Relaxed structures: CaRuO4

In CaRuO4, every Ru atom was replaced by Fe or Os. Each began in the structure of CaRuO4, and the atoms and the lattice relaxed within its symmetry.

CaFeO4 (I41/a), spin-polarized, relaxed in PBEsol:
{"group": "I4_1/a", "origin": 2, "cell": {"a": 4.979, "c": 11.673}, "sites": [["Ca", "4a", 0, 0.25, 0.125], ["Fe", "4b", 0, 0.25, 0.625], ["O", "16f", 0.1213, 0.4989, 0.702]]}

CaFeO4 (I41/a), spin-polarized, relaxed in r2SCAN:
{"group": "I4_1/a", "origin": 2, "cell": {"a": 4.998, "c": 11.741}, "sites": [["Ca", "4a", 0, 0.25, 0.125], ["Fe", "4b", 0, 0.25, 0.625], ["O", "16f", 0.122, 0.4965, 0.7013]]}

CaFeO4 (I41/a), spin-polarized, relaxed in r2SCAN+rVV10:
{"group": "I4_1/a", "origin": 2, "cell": {"a": 4.978, "c": 11.668}, "sites": [["Ca", "4a", 0, 0.25, 0.125], ["Fe", "4b", 0, 0.25, 0.625], ["O", "16f", 0.1229, 0.4971, 0.7018]]}

CaOsO4 (I41/a), spin-polarized, unstable to distortion according to a learned potential, relaxed in PBEsol (doubtful: two programs disagree under PBEsol):
{"group": "I4_1/a", "origin": 2, "cell": {"a": 5.218, "c": 11.172}, "sites": [["Ca", "4a", 0, 0.25, 0.125], ["O", "16f", 0.1652, 0.4926, 0.7099], ["Os", "4b", 0, 0.25, 0.625]]}

CaOsO4 (I41/a), spin-polarized, unstable to distortion according to a learned potential, relaxed in r2SCAN (doubtful: two programs disagree under PBEsol):
{"group": "I4_1/a", "origin": 2, "cell": {"a": 5.233, "c": 11.322}, "sites": [["Ca", "4a", 0, 0.25, 0.125], ["O", "16f", 0.1597, 0.4936, 0.7093], ["Os", "4b", 0, 0.25, 0.625]]}

CaOsO4 (I41/a), spin-polarized, unstable to distortion according to a learned potential, relaxed in r2SCAN+rVV10:
{"group": "I4_1/a", "origin": 2, "cell": {"a": 5.209, "c": 11.222}, "sites": [["Ca", "4a", 0, 0.25, 0.125], ["O", "16f", 0.1624, 0.4932, 0.7102], ["Os", "4b", 0, 0.25, 0.625]]}

CaFeO4 (I-4), held on the lattice of CaRuO4, spin-polarized, relaxed in HSE06:
{"group": "I-4", "cell": {"a": 5.205, "c": 11.573}, "sites": [["Ca", "2a", 0, 0, 0], ["Ca", "2d", 0, 0.5, 0.75], ["Fe", "2b", 0, 0, 0.5], ["Fe", "2c", 0, 0.5, 0.25], ["O", "8g", 0.1125, 0.2383, 0.5765], ["O", "8g", 0.1125, 0.7388, 0.1736]]}

CaFeO4 (started in I-4), held on the lattice of CaRuO4, spin-polarized, relaxed in PBEsol:
{"group": "I4_1/a", "origin": 2, "cell": {"a": 5.18, "c": 11.338}, "sites": [["Ca", "4a", 0, 0.25, 0.125], ["Fe", "4b", 0, 0.25, 0.625], ["O", "16f", 0.115, 0.4926, 0.7036]]}

CaFeO4 (I-4), held on the lattice of CaRuO4, spin-polarized, relaxed in r2SCAN:
{"group": "I-4", "cell": {"a": 5.196, "c": 11.449}, "sites": [["Ca", "2a", 0, 0, 0], ["Ca", "2d", 0, 0.5, 0.75], ["Fe", "2b", 0, 0, 0.5], ["Fe", "2c", 0, 0.5, 0.25], ["O", "8g", 0.1157, 0.7403, 0.1723], ["O", "8g", 0.1157, 0.2408, 0.5777]]}

CaFeO4 (I-4), held on the lattice of CaRuO4, spin-polarized, relaxed in r2SCAN+rVV10:
{"group": "I-4", "cell": {"a": 5.173, "c": 11.361}, "sites": [["Ca", "2a", 0, 0, 0], ["Ca", "2d", 0, 0.5, 0.75], ["Fe", "2b", 0, 0, 0.5], ["Fe", "2c", 0, 0.5, 0.25], ["O", "8g", 0.1174, 0.7409, 0.1718], ["O", "8g", 0.1175, 0.2411, 0.5782]]}
